Relaxed structures: SnMoSSe3

Sheets with different numbers of (001) layers were taken from layered SnMoSSe3, stacked as in the bulk. Indices refer to the conventional cell of the ordered crystal (Cm). Each sheet stands free in vacuum, and its atoms and in-plane lattice relaxed.

A sheet of SnMoSSe3 (Cm), 1 layer, relaxed in PBE+D3(BJ) (GPAW):
12
Lattice="7.333 -0.034 0 -3.0334 5.9744 0 0 0 16.3325" pbc="T T F"
Se 1.777 0.902 6.536
Se 5.827 1.106 6.506
Se 4.331 4.052 6.506
S 0.264 3.891 6.652
Sn 3.751 1.904 8.187
Mo 0.168 2.032 8.187
Mo -1.293 4.911 8.187
Sn 2.229 4.889 8.187
S 0.264 3.891 9.721
Se 1.777 0.902 9.837
Se 5.827 1.106 9.867
Se 4.331 4.052 9.867

A sheet of SnMoSSe3 (Cm), 2 layers, relaxed in PBE+D3(BJ) (GPAW):
24
Lattice="7.3372 -0.0459 0 -3.0447 5.9966 0 0 0 22.3412" pbc="T T F"
Se 5.876 1.094 6.481
Se 4.351 4.098 6.481
Se 1.707 0.867 6.558
S 0.234 3.89 6.701
Sn 3.748 1.903 8.061
Sn 2.22 4.898 8.156
Mo 0.148 2.033 8.254
Mo -1.316 4.916 8.254
Se 1.804 0.916 9.848
Se 5.759 1.095 9.826
S 0.252 3.899 9.773
Se 4.282 4.003 9.826
Se 3.967 0.137 12.533
Se 2.451 3.122 12.533
Se 4.247 5.928 12.534
S 5.765 2.927 12.652
Sn 1.943 0.986 14.24
Mo 5.662 1.058 14.153
Mo 4.195 3.947 14.153
Sn 0.389 3.969 14.253
S 5.734 2.911 15.712
Se 4.219 5.913 15.814
Se 4.023 0.18 15.892
Se 2.519 3.142 15.892
